Computed properties of La4Au3Pb (Pmm2)

La4Au3Pb was built from La4Au3Ge (Pmm2) by replacing Ge by Pb.

Our DFT code relaxed the cell in r2SCAN, with our DFT code's soft PAW datasets, plane waves to 500 eV, Gaussian smearing of 0.1 eV. A copy was also relaxed with the hybrid HSE06 (our DFT code), PBEsol (our DFT code) and the machine-learned potential PET-OMat-S.

Computing times, on virtual CPUs of a shared AMD EPYC server
Method | k-points | One run
r2SCAN (our DFT code) | 9×8×3 | 2 min on 1 CPU
PBEsol (our DFT code) | 9×8×3 | 94 s on 1 CPU
mBEEF (VASP) | 9×8×3 | not given
r2SCAN+SOC (our DFT code) | 9×8×3 | 3 min on 2 CPUs
HSE06 (our DFT code) | 7×7×3 | 73 s on 6 CPUs
PET-OMat-S | n/a | under 1 s on 1 CPU
One run is the wall time to compute the 8-atom cell from scratch, at fixed geometry with those k-points, plus any analysis of its bands, orbitals and charges, which differs between methods.

HSE06 tends to make a metal's bands too wide and its moments too large, so a GGA is often nearer to measurement. The density of states is a broadened average over interpolated bands, and can be 20% or more from the value at the Fermi level itself.

The crystal is orthorhombic (Pmm2). Its primitive cell in extended XYZ format, in Å:
8
Lattice="4.2385 0 0 0 4.7798 0 0 0 11.6062" pbc="T T T"
Pb 2.119 2.39 0.6
La 0 0 11.504
La 0 2.39 3.247
La 2.119 0 5.822
La 2.119 2.39 8.818
Au 0 0 8.344
Au 0 2.39 6.378
Au 2.119 0 2.685

Property | r2SCAN | HSE06 | PBEsol | PET-OMat-S
Formation energy (eV/atom) | −0.836 | −0.789 | −0.703 | −0.752
Volume per atom (Å³) | 29.39 | 29.47 | 28.10 | 29.57
Bulk modulus (GPa) | 63 | 61 | 67 | n/a
Density of states at E_F (states/eV per atom) | 0.92 | 0.77 | 0.97 | n/a
Shear modulus (GPa) | 15 | 14 | 15 | n/a
Debye temperature from elasticity (K) | 139 | 133 | 135 | n/a
Highest phonon at Γ (cm⁻¹) | n/a | 134 | 137 | 127

It has no band gap in r2SCAN. It has none in HSE06 either. LDA in the program GPAW has no result, as it didn't converge within the allowed steps.

At 0 K, PBEsol finds no imaginary vibration at the zone centre, though PET-OMat-S finds a vibration that is very soft or unstable.